B3NAsSb (P3m1)

This crystal was modelled from Ga3NAsSb (P3m1; itself made from GaAs by substitution) by replacing Ga by B.

Structure relaxed by PBEsol in our DFT code. Relaxed separately: the machine-learned potential PET-MAD-S 1.6.

Computing times, on virtual CPUs of a shared Intel Xeon (Granite Rapids) server
Method | k-points | One run
PBEsol (our DFT code) | 9×9×2 | 63 s on 1 CPU
r2SCAN (VASP) | 9×9×2 | not given
HSE03 (our DFT code) | 5×5×1 | 61 s on 1 CPU
PET-MAD-S 1.6 | n/a | under 1 s on 1 CPU
One run is the wall time to compute the 12-atom cell from scratch, at fixed geometry with those k-points, plus any analysis of its bands, orbitals and charges, which differs between methods.

A machine-learned potential finds that this structure, once disturbed, distorts and gains at least 365 meV per atom.

data_B3NAsSb
_symmetry_space_group_name_H-M 'P3m1'
_symmetry_Int_Tables_number 156
_cell_length_a 3.305
_cell_length_b 3.305
_cell_length_c 15.9
_cell_angle_alpha 90
_cell_angle_beta 90
_cell_angle_gamma 120
loop_
_atom_site_label
_atom_site_fract_x
_atom_site_fract_y
_atom_site_fract_z
N1 0 0 0.6348
N2 0.3333 0.6667 0.7619
B1 0 0 0.9899
B2 0.3333 0.6667 0.1613
B3 0.6667 0.3333 0.363
B4 0 0 0.5386
B5 0.3333 0.6667 0.6688
B6 0.6667 0.3333 0.7901
As1 0 0 0.1172
As2 0.6667 0.3333 0.4895
Sb1 0.3333 0.6667 0.3032
Sb2 0.6667 0.3333 0.9318

Property | PBEsol | PET-MAD-S 1.6
Formation energy (eV/atom) | 0.406 | 0.378
Volume per atom (Å³) | 12.53 | 12.68

It has no band gap in PBEsol.

At 0 K, PET-MAD-S 1.6 finds it unstable, with imaginary vibration at the zone centre (down to 140i cm⁻¹). In PBEsol it is unstable against its elements.